Relaxed structures: RbNbO3

One point defect at a time was put into RbNbO3: O vacancy (next to 1 Nb); Rb vacancy; Nb vacancy. The perfect cell has 30 atoms. Its lattice was held, and the atoms relaxed.

A neutral O vacancy (next to 1 Nb) in RbNbO3 (Amm2), 30-atom cell, relaxed in r2SCAN (VASP):
{"group": "C2/m", "cell": {"a": 11.803, "b": 7.97, "c": 9.272, "beta": 108.55}, "sites": [["Nb", "4i", 0.0919, 0.5, 0.3473], ["Nb", "4i", 0.0957, 0, 0.3028], ["Nb", "4i", 0.2311, 0.5, 0.0012], ["O", "2d", 0, 0.5, 0.5], ["O", "4e", 0.25, 0.25, 0], ["O", "4i", 0.0691, 0, 0.8148], ["O", "4i", 0.085, 0.5, 0.8396], ["O", "4i", 0.1661, 0.5, 0.1709], ["O", "4i", 0.1719, 0, 0.1588], ["O", "4i", 0.2497, 0.5, 0.5029], ["O", "8j", 0.088, 0.2467, 0.3377], ["Rb", "4g", 0, 0.2503, 0], ["Rb", "8j", 0.1608, 0.2454, 0.6678]]}

A neutral Rb vacancy in RbNbO3 (Amm2), 30-atom cell, spin-polarized, relaxed in r2SCAN (VASP):
29
Lattice="5.9013 -3.9851 0 -5.9013 -3.9851 0 2.9506 0 -8.7905" pbc="T T T"
Nb -0.173 -5.959 -8.241
O 0.105 -3.985 -8.166
O 5.995 -3.985 -8.196
Nb -0.173 -2.012 -8.241
Rb -2.986 -3.985 -8.137
Rb 2.909 -3.985 -8.122
O 4.568 -5.982 -6.787
O 4.568 -1.989 -6.787
O 1.619 -5.981 -6.588
O 1.619 -1.99 -6.588
Rb 5.866 -3.985 -5.252
O -2.845 -3.985 -5.207
Rb -0.04 -3.985 -5.243
O 3.046 -3.985 -5.178
Nb 2.778 -5.997 -5.141
Nb 2.778 -1.973 -5.141
O 1.529 -5.979 -3.789
O 1.529 -1.992 -3.789
O -1.391 -5.987 -3.714
O -1.391 -1.983 -3.714
Nb -0.193 -5.971 -2.296
O 0.079 -3.985 -2.292
Rb 2.891 -3.985 -2.294
O 5.922 -3.985 -2.292
Nb -0.193 -2 -2.296
O -1.394 -5.987 -0.872
O -1.394 -1.983 -0.872
O 1.53 -5.977 -0.795
O 1.53 -1.993 -0.795

A neutral Nb vacancy in RbNbO3 (Amm2), 30-atom cell, spin-polarized, relaxed in r2SCAN (VASP):
29
Lattice="5.9013 -3.9851 0 -5.9013 -3.9851 0 2.9506 0 -8.7905" pbc="T T T"
O -0.88 -2.604 -8.318
Rb 2.885 -3.953 -8.141
O 5.848 -3.953 -8.131
Nb 5.787 -2.217 -8.127
Rb 2.706 -0.234 -8.148
O 4.534 -6.18 -7.146
O 4.578 -1.925 -6.676
O 1.546 -5.953 -6.627
O 1.718 -2.115 -6.48
Rb 5.91 -4.153 -5.33
Rb 0 -3.947 -5.277
O 3.148 -4.105 -5.198
O -2.842 -3.959 -5.204
Nb 2.915 -2.055 -5.182
Nb 2.713 -6.026 -5.127
O 1.518 -6.023 -3.762
O -1.332 -2.052 -3.79
O -1.367 -6.008 -3.666
O 1.698 -2.052 -3.74
Nb -0.047 -2.013 -2.388
Nb -0.22 -6.002 -2.265
O 0.186 -4.104 -2.3
O 6.005 -3.981 -2.303
Rb 2.961 -4.13 -2.17
Rb -2.957 -3.934 -2.208
O -1.193 -2.121 -1.045
O -1.438 -5.948 -0.807
O 1.634 -1.903 -0.742
O 1.475 -6 -0.623

A neutral Nb vacancy in RbNbO3 (Amm2), 30-atom cell, spin-polarized, relaxed in PBEsol (VASP):
29
Lattice="5.8204 -3.9846 0 -5.8204 -3.9846 0 2.9102 0 -8.69" pbc="T T T"
O -0.902 -2.61 -8.183
Rb 2.833 -3.947 -8.052
Rb 2.66 -0.247 -8.057
O 5.757 -3.959 -8.043
Nb 5.725 -2.22 -8.04
O 4.448 -6.132 -7.022
O 1.517 -5.955 -6.567
O 4.502 -1.922 -6.591
O 1.666 -2.116 -6.426
Rb 5.844 -4.14 -5.26
Rb 0.012 -3.956 -5.212
Nb 2.714 -6.03 -5.069
O 3.1 -4.098 -5.15
O -2.81 -3.967 -5.149
Nb 2.889 -2.061 -5.144
O -1.322 -2.05 -3.779
O 1.51 -6.023 -3.701
O 1.674 -2.056 -3.686
O -1.341 -6.01 -3.632
Nb -0.023 -2.007 -2.356
O 0.182 -4.097 -2.272
O 5.923 -3.983 -2.275
Nb -0.184 -5.998 -2.239
Rb 2.934 -4.124 -2.157
Rb -2.9 -3.945 -2.192
O -1.197 -2.126 -1.029
O -1.422 -5.949 -0.783
O 1.593 -1.905 -0.755
O 1.454 -6 -0.608
